Relaxed structures: BaCa3Ge4O12

Biaxial strain was applied to BaCa3Ge4O12 in the (100) plane. Positive strain is tensile. Indices refer to the conventional cell of the ordered crystal (Pm). The atoms and the rest of the lattice relaxed, so that the only stress is the imposed one.

BaCa3Ge4O12 (Pm), -1.2% biaxial strain in the (100) plane, relaxed in PBEsol (VASP):
{"group": "Pm", "cell": {"a": 5.299, "b": 7.459, "c": 5.401, "beta": 90.88}, "sites": [["Ba", "1a", 0.0048, 0, 0.4975], ["Ca", "1a", 0.5157, 0, 0.9998], ["Ca", "1b", 0.4897, 0.5, 0.0067], ["Ca", "1b", 0.9876, 0.5, 0.5027], ["Ge", "2c", 0.0022, 0.2551, 0.0006], ["Ge", "2c", 0.498, 0.2553, 0.4996], ["O", "1a", 0.5119, 0, 0.561], ["O", "1a", 0.9618, 0, 0.973], ["O", "1b", 0.0385, 0.5, 0.0617], ["O", "1b", 0.464, 0.5, 0.4416], ["O", "2c", 0.2334, 0.2779, 0.7328], ["O", "2c", 0.2818, 0.2141, 0.2178], ["O", "2c", 0.735, 0.2938, 0.7649], ["O", "2c", 0.7626, 0.2539, 0.2623]]}

BaCa3Ge4O12 (Pm), -2.4% biaxial strain in the (100) plane, relaxed in PBEsol (VASP):
{"group": "Pm", "cell": {"a": 5.234, "b": 7.369, "c": 5.442, "beta": 91.1}, "sites": [["Ba", "1a", 0.0033, 0, 0.4985], ["Ca", "1a", 0.5111, 0, 0.9989], ["Ca", "1b", 0.4933, 0.5, 0.0082], ["Ca", "1b", 0.9908, 0.5, 0.5009], ["Ge", "2c", 0.0021, 0.2548, 0.0002], ["Ge", "2c", 0.4982, 0.255, 0.5], ["O", "1a", 0.5116, 0, 0.5639], ["O", "1a", 0.9617, 0, 0.9694], ["O", "1b", 0.0377, 0.5, 0.0644], ["O", "1b", 0.4615, 0.5, 0.4392], ["O", "2c", 0.2386, 0.278, 0.738], ["O", "2c", 0.2779, 0.2126, 0.2217], ["O", "2c", 0.7395, 0.2958, 0.7604], ["O", "2c", 0.7582, 0.2524, 0.258]]}

BaCa3Ge4O12 (Pm), -3.6% biaxial strain in the (100) plane, relaxed in PBEsol (VASP):
{"group": "Pm", "cell": {"a": 5.17, "b": 7.278, "c": 5.483, "beta": 91.23}, "sites": [["Ba", "1a", 0.002, 0, 0.4999], ["Ca", "1a", 0.5081, 0, 0.9996], ["Ca", "1b", 0.4961, 0.5, 0.0091], ["Ca", "1b", 0.9928, 0.5, 0.4989], ["Ge", "2c", 0.0021, 0.2544, 0.9997], ["Ge", "2c", 0.4984, 0.2547, 0.5004], ["O", "1a", 0.5102, 0, 0.568], ["O", "1a", 0.9638, 0, 0.9649], ["O", "1b", 0.0346, 0.5, 0.0679], ["O", "1b", 0.4624, 0.5, 0.4358], ["O", "2c", 0.2432, 0.2798, 0.7426], ["O", "2c", 0.2741, 0.2118, 0.2256], ["O", "2c", 0.7434, 0.2973, 0.7563], ["O", "2c", 0.7538, 0.2487, 0.2534]]}

BaCa3Ge4O12 (Pm), -3.6% biaxial strain in the (100) plane, other dimensions held, relaxed in PBEsol (VASP):
{"group": "Pm", "cell": {"a": 5.17, "b": 7.278, "c": 5.36, "beta": 90.23}, "sites": [["Ba", "1a", 0.0036, 0, 0.4992], ["Ca", "1a", 0.5161, 0, 0.0032], ["Ca", "1b", 0.4918, 0.5, 0.0064], ["Ca", "1b", 0.9872, 0.5, 0.5005], ["Ge", "2c", 0.0024, 0.2545, 0.9999], ["Ge", "2c", 0.4979, 0.2544, 0.5003], ["O", "1a", 0.5067, 0, 0.5679], ["O", "1a", 0.9736, 0, 0.9674], ["O", "1b", 0.0277, 0.5, 0.0685], ["O", "1b", 0.4753, 0.5, 0.4362], ["O", "2c", 0.2362, 0.2846, 0.736], ["O", "2c", 0.2783, 0.2159, 0.2215], ["O", "2c", 0.7377, 0.2928, 0.7617], ["O", "2c", 0.7565, 0.2437, 0.2561]]}
